Relaxed structures: BaSrNb2O6

In BaSrNb2O6, one Sr atom in 4 was replaced by K, Y or La. All runs used one cell of 40 atoms, in which the atoms and the lattice relaxed.

K substituting for Sr in BaSrNb2O6 (Fm-3m), 1 in 4, relaxed in PBE (VASP):
{"group": "Pm-3m", "cell": {"a": 8.182}, "sites": [["Ba", "1b", 0.5, 0.5, 0.5], ["Ba", "3d", 0, 0, 0.5], ["K", "1a", 0, 0, 0], ["Nb", "8g", 0.2497, 0.2497, 0.2497], ["O", "12i", 0, 0.2545, 0.2545], ["O", "12j", 0.2507, 0.2507, 0.5], ["Sr", "3c", 0, 0.5, 0.5]]}

Y substituting for Sr in BaSrNb2O6 (Fm-3m), 1 in 4, relaxed in PBE (VASP):
40
Lattice="5.8199 -5.7946 0 -5.8207 -5.7954 0 0 0 -8.178" pbc="T T T"
O 0.082 -8.655 -8.172
Ba -2.953 -8.621 -8.172
O -2.873 -5.79 -8.172
Sr -0.055 -5.788 -8.172
O 2.811 -5.777 -8.172
Y 5.158 -5.757 -8.172
Ba -2.945 -2.956 -8.172
O 0.093 -2.977 -8.172
O 4.435 -7.165 -6.366
O 4.418 -4.403 -6.337
O -1.436 -7.249 -6.15
Nb 0.025 -8.694 -6.134
O -4.326 -7.262 -6.083
Nb -2.899 -5.793 -6.136
Nb 2.862 -5.793 -6.095
O -4.335 -4.335 -6.081
O -1.446 -4.327 -6.142
Nb 0.026 -2.892 -6.136
O 1.471 -7.26 -6.036
O 1.466 -4.332 -6.017
O -0.111 -8.753 -4.083
Sr -2.921 -8.605 -4.083
Ba -5.801 -5.794 -4.083
O -2.87 -5.797 -4.083
Ba -0.016 -5.794 -4.083
O 3.033 -5.809 -4.083
Sr -2.922 -2.986 -4.083
O -0.123 -2.817 -4.083
O -4.326 -7.262 -2.083
O 1.471 -7.26 -2.13
Nb 2.862 -5.793 -2.071
O -4.335 -4.335 -2.085
O 1.466 -4.332 -2.149
Nb 0.025 -8.694 -2.032
O -1.436 -7.249 -2.016
Nb -2.899 -5.793 -2.03
O -1.446 -4.327 -2.024
Nb 0.026 -2.892 -2.03
O 4.435 -7.165 -1.8
O 4.418 -4.403 -1.829

La substituting for Sr in BaSrNb2O6 (Fm-3m), 1 in 4, relaxed in PBE (VASP):
{"group": "Pm-3m", "cell": {"a": 8.197}, "sites": [["Ba", "1b", 0.5, 0.5, 0.5], ["Ba", "3d", 0, 0, 0.5], ["La", "1a", 0, 0, 0], ["Nb", "8g", 0.2499, 0.2499, 0.2499], ["O", "12i", 0, 0.2467, 0.2467], ["O", "12j", 0.2492, 0.2492, 0.5], ["Sr", "3c", 0, 0.5, 0.5]]}
